Relaxed structures: GaAlN2

In GaAlN2, every Al atom was replaced by B, Sc or In. Each began in the structure of GaAlN2, and the atoms and the lattice relaxed within its symmetry.

GaBN2 (P3m1), relaxed in r2SCAN (VASP):
{"group": "P3m1", "cell": {"a": 2.887, "c": 4.786}, "sites": [["B", "1a", 0, 0, 0.5153], ["Ga", "1c", "2/3", "1/3", 0.0016], ["N", "1a", 0, 0, 0.829], ["N", "1c", "2/3", "1/3", 0.404]]}

GaBN2 (P3m1), relaxed in LDA (GPAW):
{"group": "P3m1", "cell": {"a": 2.877, "c": 4.803}, "sites": [["B", "1a", 0, 0, 0.5147], ["Ga", "1c", "2/3", "1/3", 0.004], ["N", "1a", 0, 0, 0.8238], ["N", "1c", "2/3", "1/3", 0.4075]]}

GaInN2 (P3m1), relaxed in LDA (GPAW):
{"group": "P3m1", "cell": {"a": 3.337, "c": 5.466}, "sites": [["Ga", "1c", "2/3", "1/3", 0.0012], ["In", "1a", 0, 0, 0.5002], ["N", "1a", 0, 0, 0.8926], ["N", "1c", "2/3", "1/3", 0.3561]]}

GaScN2 (P3m1), held on the lattice of GaAlN2, relaxed in r2SCAN (VASP):
{"group": "P3m1", "cell": {"a": 3.145, "c": 5.096}, "sites": [["Ga", "1c", "2/3", "1/3", 0.9976], ["N", "1a", 0, 0, 0.8946], ["N", "1c", "2/3", "1/3", 0.3619], ["Sc", "1a", 0, 0, 0.4959]]}

GaScN2 (P3m1), held on the lattice of GaAlN2, relaxed in LDA (GPAW):
{"group": "P3m1", "cell": {"a": 3.145, "c": 5.095}, "sites": [["Ga", "1c", "2/3", "1/3", 0.9981], ["N", "1a", 0, 0, 0.8886], ["N", "1c", "2/3", "1/3", 0.3689], ["Sc", "1a", 0, 0, 0.4944]]}
